Ca2NiSi3 (P-62m)

Ca2NiSi3 was modelled from Ba2NiSi3 (P-62m) by replacing Ba by Ca.

The geometry is from r2SCAN (VASP, 520 eV cutoff) under symmetry constraints. Values from PBEsol (VASP) and the machine-learned potential PET-OMat-S follow a separate relaxation.

Computing times, on virtual CPUs of a shared Intel Xeon server
Method | k-points | One run
r2SCAN (VASP) | 3×3×8 | not given
r2SCAN (GPAW) | 3×3×8 | 30 min on 8 CPUs
PBEsol (VASP) | 3×3×8 | not given
PET-OMat-S | n/a | under 1 s on 1 CPU
One run is the wall time to compute the 18-atom cell from scratch, at fixed geometry with those k-points, plus any analysis of its bands, orbitals and charges, which differs between methods.

The properties listed below are for a state with no moment on Ni. The density of states is a broadened average over interpolated bands, and can be 20% or more from the value at the Fermi level itself.

The crystal is hexagonal (P-62m). Its primitive cell in extended XYZ format, in Å:
18
Lattice="10.4094 0 0 -5.2047 9.0148 0 0 0 3.7601" pbc="T T T"
Si -0.71 1.23 1.88
Si 1.421 0 1.88
Si 4.494 7.784 1.88
Si 3.815 2.817 1.88
Si 5.737 4.302 1.88
Si 6.062 1.896 1.88
Si -1.389 6.197 1.88
Si 0.532 4.713 1.88
Si 0.857 7.119 1.88
Ni 0 0 0
Ni 5.205 3.005 0
Ni 0 6.01 0
Ca -3.744 6.485 0
Ca 7.489 0 0
Ca 1.46 2.529 0
Ca -2.011 3.483 0
Ca 4.021 0 0
Ca 3.194 5.532 0

Formation energy (eV/atom): r2SCAN gives −0.518, PBEsol gives −0.535, PET-OMat-S gives −0.466
Volume per atom (Å³): r2SCAN gives 19.60, PBEsol gives 18.97, PET-OMat-S gives 19.78
Bulk modulus (GPa): PET-OMat-S gives 59
Density of states within 0.4 eV of E_F (states/eV per atom): r2SCAN gives 0.32, PBEsol gives 0.37

It has no band gap in r2SCAN, and the states at the Fermi level are mainly Ni d and Si p.

A sample of this composition has been made, with a cell that fits P6/mmm (quoted by Nentwich et al., 2020).

At 0 K, PET-OMat-S finds no imaginary vibration in a supercell of 72 atoms.